Crystal record: BaLu2O3 (P-3m1)

BaLu2O3 was derived from BaLa2S3 (P-3m1) by replacing S by O, then replacing La by Lu.

How was it computed?
We optimised the atoms and lattice with plane-wave PBEsol in our DFT code, keeping the symmetry. For comparison we relaxed it with the hybrid HSE06 (our DFT code), the hybrid HSEsol+SOC (our DFT code) and r2SCAN (our DFT code).

Computing times, on virtual CPUs of a shared AMD EPYC server
Method | k-points | One run
PBEsol (our DFT code) | 11×11×4 | 11 s on 1 CPU
r2SCAN (our DFT code) | 11×11×4 | 23 s on 1 CPU
r2SCAN-L (VASP) | 11×11×4 | not given
HSEsol+SOC (our DFT code) | 9×9×3 | 98 s on 8 CPUs
HSE06 (our DFT code) | 9×9×3 | 86 s on 4 CPUs
HSE06 (VASP) | 10×10×4 | not given
One run is the wall time to compute the 6-atom cell from scratch, at fixed geometry with those k-points, plus any analysis of its bands, orbitals and charges, which differs between methods. HSE06 (VASP) takes its exact exchange from every second k-point along each axis.

HSE06 tends to make a metal's bands too wide and its moments too large, so a GGA is often nearer to measurement. HSEsol+SOC tends to make a metal's bands too wide and its moments too large, so a GGA is often nearer to measurement. HSEsol is HSE06's screened hybrid on PBEsol in place of PBE. The density of states is a broadened average over interpolated bands, and can be 20% or more from the value at the Fermi level itself.

What does the calculation predict?
Property | PBEsol | HSE06 | HSEsol+SOC | r2SCAN
Formation energy (eV/atom) | −2.818 | −2.740 | n/a | −2.945
Volume per atom (Å³) | 14.77 | 15.66 | 14.96 | 15.45
Bulk modulus (GPa) | 106 | n/a | 74 | 80
Density of states at E_F (states/eV per atom) | 0.37 | 0.17 | 0.19 | 0.30
Shear modulus (GPa) | 75 | n/a | 66 | 64
Debye temperature from elasticity (K) | 366 | n/a | 344 | 339
Highest phonon at Γ (cm⁻¹) | 403 | n/a | 432 | 427

It has no band gap in PBEsol. It has none in HSEsol+SOC or HSE06 either. The machine-learned potential MACE-MPA-0 has no result, as it relaxes the crystal to another structure.

What is known of its stability?
At 0 K, PBEsol finds no imaginary vibration at the zone centre.

Where are the atoms?
data_BaLu2O3
_symmetry_space_group_name_H-M 'P-3m1'
_symmetry_Int_Tables_number 164
_cell_length_a 3.427
_cell_length_b 3.427
_cell_length_c 8.717
_cell_angle_alpha 90
_cell_angle_beta 90
_cell_angle_gamma 120
loop_
_atom_site_label
_atom_site_fract_x
_atom_site_fract_y
_atom_site_fract_z
O1 0 0 0.5
O2 0.6667 0.3333 0.227
Ba1 0 0 0
Lu1 0.3333 0.6667 0.3441